Crystal record: Nd2Cu9Fe3P7 (P-6)

The starting structure is that of Gd2Cu9Mn3P7 (P-6), with Gd replaced by Nd, and Mn replaced by Fe.

VASP relaxed the atoms and the lattice in PBE, with PBE PAW potentials (P, Fe_pv, Cu, Nd_3), a 520 eV cutoff, Gaussian smearing of 0.1 eV and 3×3×7 k-points along the computed cell's own vectors. The spins are collinear and spin–orbit coupling is left out, so no moment has an orbital part. An atom's moment is the part within a sphere round it, so the atoms' moments needn't add up to the cell's. In a test, such moments on V to Ni lay typically 0.2 to 0.4 μB from measured ordered moments. In a test, a search of spin orders like the one below ended with antiparallel spins for three in four known antiferromagnets, and with parallel ones for seven in eight ferromagnets.

Computing times, on virtual CPUs of a shared Intel Xeon server
Method | k-points | Work | Runs | Total CPU time
PBE (VASP) | 3×3×7 | 1 cell of 21 atoms, relaxed | 3 | 91 min
A total includes any relaxation, mostly from another method's geometry, and further runs for band edges, spin states, other properties or references, whose cells and meshes can differ.

The 4f electrons of Nd are frozen in the core, as in Nd³⁺, so no computed moment includes theirs. By Hund's rules the free ion has 3.27 μB, from spin and orbit together, and a crystal's field can lower that. The PBE formation energy is against the pure elements, each relaxed by the same method, and has no fitted corrections. In a test on known compounds, such values lay typically 0.05 eV per atom from measured enthalpies, and over 0.18 in one case of ten. It doesn't show whether the crystal is stable against other compounds.

The crystal is hexagonal (P-6). Its 21-atom cell in extended XYZ format, in Å:
21
Lattice="9.4562 0 0 -4.7281 8.1893 0 0 0 3.8634" pbc="T T T"
P -2.215 5.121 0
P 0.815 7.547 0
P 1.4 3.71 0
P 3.903 6.035 1.932
P 8.003 1.792 1.932
P 2.278 0.362 1.932
P 4.728 2.73 0
Fe 6.132 3.303 1.932
Fe 4.522 1.228 1.932
Fe 3.53 3.659 1.932
Cu -0.978 3.136 0
Cu -1.523 7.468 0
Cu 2.501 5.774 0
Cu 4.949 5.019 0
Cu 6.6 1.393 0
Cu 2.635 1.776 0
Cu -3.094 6.202 1.932
Cu 2.19 7.768 1.932
Cu 0.904 2.409 1.932
Nd 0 0 0
Nd 0 5.46 1.932

Spin moments in μB, without the 4f electrons of Nd, in the same order of atoms:
PBE: 0.02 0.02 0.02 0.01 0.01 0.01 0.01 2.47 2.47 2.47 0.02 0.02 0.02 0.03 0.03 0.03 0.02 0.02 0.02 0.00 0.02

Net spin moment of the 21-atom cell, without the 4f electrons of Nd: PBE gives 7.89 μB
Formation energy: PBE gives −0.374 eV/atom
Volume: PBE gives 14.25 Å³ per atom

In PBE the state given has parallel spins, and no gap or one of under 0.1 eV. Its spins started with sizes of 3 μB on Fe. The crystal was first relaxed from a start with parallel spins, and one other pattern of signs was then tried at that geometry. The first state is the one given. The other had antiparallel spins that don't cancel, with a net moment of 2.72 μB for this cell, and lay 3 meV per atom of Fe above it. So small a difference leaves the true order open. The relaxation kept the symmetry of the atoms and their starting spins. Any distortions of under 0.02 Å were then averaged out.